Monoclinic CaFe4O7 from first principles

The starting structure is that of CaAl4O7 (C2/c), with Al replaced by Fe.

Method
VASP relaxed the atoms and the lattice in PBE+U, with PBE PAW potentials (O, Ca_pv, Fe_pv), a 520 eV cutoff, Gaussian smearing of 0.05 eV, U = 5.3 eV on Fe d and 3×3×5 k-points along the computed cell's own vectors. r2SCAN was run once at that geometry, with no U, from the same starting spins. The spins are collinear and spin–orbit coupling is left out, so no moment has an orbital part. An atom's moment is the part within a sphere round it, so the atoms' moments needn't add up to the cell's. In a test, such moments on V to Ni lay typically 0.2 to 0.4 μB from measured ordered moments. In a test, a search of spin orders like the one below ended with antiparallel spins for three in four known antiferromagnets, and with parallel ones for seven in eight ferromagnets.

Computing times, on virtual CPUs of a shared server
Method | k-points | Work | Runs | Total CPU time
PBE+U (VASP) | 3×3×5 | 1 cell of 24 atoms, relaxed | 6 | 3.3 h
r2SCAN (VASP) | 3×3×5 | 1 cell of 24 atoms, fixed geometry | 1 | 1.7 h
A total includes any relaxation, mostly from another method's geometry, and further runs for band edges, spin states, other properties or references, whose cells and meshes can differ.

The PBE+U formation energy is against the pure elements, each relaxed by the same method but with no U on Fe. It includes the fitted corrections of Wang et al. (2021) that the Materials Project uses: −0.687 eV for each O and −2.256 eV for each Fe. In a test on known compounds, such values lay typically 0.05 eV per atom from measured enthalpies, and over 0.18 in one case of ten. It doesn't show whether the crystal is stable against other compounds.

Structure
The crystal is monoclinic (C2/c). Its 24-atom cell in extended XYZ format, in Å:
24
Lattice="7.0922 -4.8371 -0.201 7.0922 4.8371 -0.201 -1.868 0 5.2147" pbc="T T T"
O 9.741 0.531 -0.133
O 3.51 0.531 2.338
O 2.576 -0.531 4.945
O 8.807 -0.531 2.475
O 7.555 2.444 2.943
O 3.827 2.444 4.477
O 4.761 -2.444 1.87
O 8.489 -2.444 0.336
O 1.429 -0.437 0.231
O 11.821 -0.437 1.974
O 6.625 0.263 1.103
O 5.691 -0.263 3.71
O 0.495 0.437 2.839
O 10.887 0.437 4.581
Ca 5.691 -3.465 3.71
Ca 6.625 3.465 1.103
Fe 7.39 0.606 3.181
Fe 3.992 0.606 4.239
Fe 4.926 -0.606 1.632
Fe 8.324 -0.606 0.573
Fe 0.873 -0.882 4.164
Fe 10.509 -0.882 3.256
Fe 11.443 0.882 0.648
Fe 1.807 0.882 1.557

Spin moments in μB, in the same order of atoms:
PBE+U: −0.09 0.09 −0.09 0.09 0.01 −0.01 0.01 −0.01 0.00 0.00 0.00 0.00 0.00 0.00 0.00 0.00 4.21 −4.21 4.21 −4.21 −4.16 4.16 −4.16 4.16
r2SCAN: −0.12 0.12 −0.12 0.12 0.01 −0.01 0.01 −0.01 0.00 0.00 0.00 0.00 0.00 0.00 0.00 0.00 3.98 −3.98 3.98 −3.98 −3.89 3.89 −3.89 3.89

Results
Net spin moment of the 24-atom cell: PBE+U gives 0.00 μB, r2SCAN gives 0.00 μB
Formation energy: PBE+U gives −1.973 eV/atom
Volume: PBE+U gives 14.76 Å³ per atom

In PBE+U the state given has antiparallel spins that cancel, and a gap at the computed k-points. Its spins started with sizes of 5 μB on Fe. The crystal was first relaxed from a start with parallel spins, and two other patterns of signs were then tried at that geometry. The lower lay 197 meV per atom of Fe below the first state, so it was relaxed in its turn and is the one given. The first had parallel spins, with a net moment of 40.00 μB for this cell. An order that wasn't tried may lie lower. The relaxation kept the symmetry of the atoms and their starting spins. Any distortions of under 0.02 Å were then averaged out.